Relaxed structures: CuAlS2

Films of CuAlS2 with (110) faces were cut to different thicknesses. Each has the bulk's composition, and bare surfaces. The in-plane lattice was held at the bulk's, and all atoms relaxed.

CuAlS2 (I-42d), relaxed in PBE (GPAW):
{"group": "I-42d", "cell": {"a": 5.348, "c": 10.571}, "sites": [["Al", "4b", 0, 0, 0.5], ["Cu", "4a", 0, 0, 0], ["S", "8d", 0.2427, 0.25, 0.625]]}

The (110) surface of CuAlS2 (I-42d), 3.8 Å film, relaxed in PBE (GPAW):
8
Lattice="6.499 0.0012 0 -2.0985 6.1509 0 0 0 14.9398" pbc="T T F"
S 1.956 1.071 6.118
S 4.28 3.858 6.62
Al -1.615 5.945 7.18
Cu 2.031 2.968 7.288
Cu 0.982 6.043 7.652
Al -0.566 2.87 7.76
S 5.329 0.782 8.32
S 0.906 4.147 8.821

The (110) surface of CuAlS2 (I-42d), 5.7 Å film, relaxed in PBE (GPAW):
12
Lattice="6.499 0.0012 0 -2.0985 6.1509 0 0 0 16.8266" pbc="T T F"
S 2.13 0.804 6.213
S 4.389 3.896 6.519
Cu 2.375 2.858 7.073
Al -1.741 6.038 7.1
S 5.217 0.839 8.333
Cu 2.754 0.355 8.413
Al 5.389 3.12 8.413
S 0.993 4.019 8.494
Al 2.422 2.775 9.727
Cu -1.836 6.056 9.753
S 4.331 3.816 10.308
S 2.128 0.8 10.613

The (110) surface of CuAlS2 (I-42d), 7.5 Å film, relaxed in PBE (GPAW):
16
Lattice="6.499 0.0012 0 -2.0985 6.1509 0 0 0 18.7133" pbc="T T F"
S 2.134 0.814 6.157
S 4.403 3.908 6.517
Cu 2.423 2.848 7.014
Al -1.694 6.043 7.099
Cu 2.929 0.116 8.202
S 5.291 0.809 8.402
Al 5.381 3.099 8.386
S 1.033 3.897 8.465
S 4.283 3.898 10.249
S 2.042 0.808 10.311
Al 2.132 3.098 10.328
Cu 6.179 0.117 10.511
Al 1.555 6.043 11.614
Cu -0.827 2.848 11.699
S 1.154 3.907 12.196
S 5.383 0.814 12.556

The (110) surface of CuAlS2 (I-42d), 9.4 Å film, relaxed in PBE (GPAW):
20
Lattice="6.499 0.0012 0 -2.0985 6.1509 0 0 0 20.6" pbc="T T F"
S 2.152 0.802 6.134
S 4.402 3.895 6.561
Cu 2.418 2.82 7.036
Al -1.661 6.033 7.108
Cu 2.963 0.13 8.177
S 5.312 0.795 8.383
Al 5.391 3.076 8.413
S 1.027 3.908 8.458
Cu 6.451 0.036 10.3
S 2.157 0.835 10.291
Al 2.128 3.128 10.3
S 4.307 3.841 10.309
S 1.034 3.918 12.142
Al 3.231 0.056 12.187
S 5.364 0.868 12.218
Cu 5.235 3.306 12.423
Al -1.846 5.775 13.492
Cu 2.513 2.953 13.564
S 2.137 0.727 14.039
S 4.336 3.857 14.466
